Relaxed structures: Y2ZrP3

One point defect at a time was put into Y2ZrP3: P interstitial; Zr interstitial. The perfect cell has 30 atoms. Its lattice was held, and the atoms relaxed.

A neutral P interstitial in Y2ZrP3 (I4/mmm), 30-atom cell, relaxed in r2SCAN:
{"group": "C2/m", "cell": {"a": 12.394, "b": 16.569, "c": 8.764, "beta": 135.0}, "sites": [["P", "4h", 0, 0.1644, 0.5], ["P", "4i", 0.0534, 0.5, 0.4462], ["P", "4i", 0.1172, 0, 0.9118], ["P", "4i", 0.2144, 0.5, 0.3281], ["P", "8j", 0.1011, 0.3377, 0.9053], ["P", "8j", 0.1956, 0.1627, 0.2961], ["Y", "4h", 0, 0.3426, 0.5], ["Y", "8j", 0.1022, 0.1681, 0.9008], ["Y", "8j", 0.2025, 0.3315, 0.3034], ["Zr", "2c", 0, 0, 0.5], ["Zr", "4i", 0.1189, 0.5, 0.9565], ["Zr", "4i", 0.1615, 0, 0.2705]]}

A neutral P interstitial in Y2ZrP3 (I4/mmm), 30-atom cell, relaxed in PBEsol:
{"group": "C2/m", "cell": {"a": 12.234, "b": 16.361, "c": 8.651, "beta": 135.0}, "sites": [["P", "4h", 0, 0.1643, 0.5], ["P", "4i", 0.0545, 0.5, 0.4462], ["P", "4i", 0.1188, 0, 0.9117], ["P", "4i", 0.2132, 0.5, 0.3315], ["P", "8j", 0.1004, 0.3378, 0.9043], ["P", "8j", 0.1963, 0.1624, 0.2964], ["Y", "4h", 0, 0.3408, 0.5], ["Y", "8j", 0.1024, 0.1679, 0.9007], ["Y", "8j", 0.2024, 0.3315, 0.3035], ["Zr", "2c", 0, 0, 0.5], ["Zr", "4i", 0.1174, 0.5, 0.9588], ["Zr", "4i", 0.1581, 0, 0.2642]]}

A neutral Zr interstitial in Y2ZrP3 (I4/mmm), 30-atom cell, relaxed in r2SCAN:
{"group": "C2/m", "cell": {"a": 12.394, "b": 16.569, "c": 8.764, "beta": 135.0}, "sites": [["P", "2a", 0, 0, 0], ["P", "4g", 0, 0.3546, 0], ["P", "4i", 0.0996, 0.5, 0.4394], ["P", "4i", 0.1585, 0, 0.7736], ["P", "8j", 0.1029, 0.1628, 0.3998], ["P", "8j", 0.2019, 0.3371, 0.8044], ["Y", "4g", 0, 0.1685, 0], ["Y", "8j", 0.1003, 0.3319, 0.4057], ["Y", "8j", 0.1935, 0.1677, 0.7963], ["Zr", "4i", 0.0998, 0, 0.3639], ["Zr", "4i", 0.1301, 0.5, 0.1915], ["Zr", "4i", 0.2072, 0.5, 0.8175]]}

A neutral Zr interstitial in Y2ZrP3 (I4/mmm), 30-atom cell, relaxed in PBEsol:
{"group": "C2/m", "cell": {"a": 12.234, "b": 16.361, "c": 8.651, "beta": 135.0}, "sites": [["P", "2a", 0, 0, 0], ["P", "4g", 0, 0.3541, 0], ["P", "4i", 0.1002, 0.5, 0.4472], ["P", "4i", 0.1547, 0, 0.7596], ["P", "8j", 0.1025, 0.1628, 0.3991], ["P", "8j", 0.2021, 0.3375, 0.8058], ["Y", "4g", 0, 0.169, 0], ["Y", "8j", 0.1006, 0.3317, 0.4067], ["Y", "8j", 0.1939, 0.1679, 0.7954], ["Zr", "4i", 0.1, 0, 0.3655], ["Zr", "4i", 0.1266, 0.5, 0.1927], ["Zr", "4i", 0.2112, 0.5, 0.8297]]}
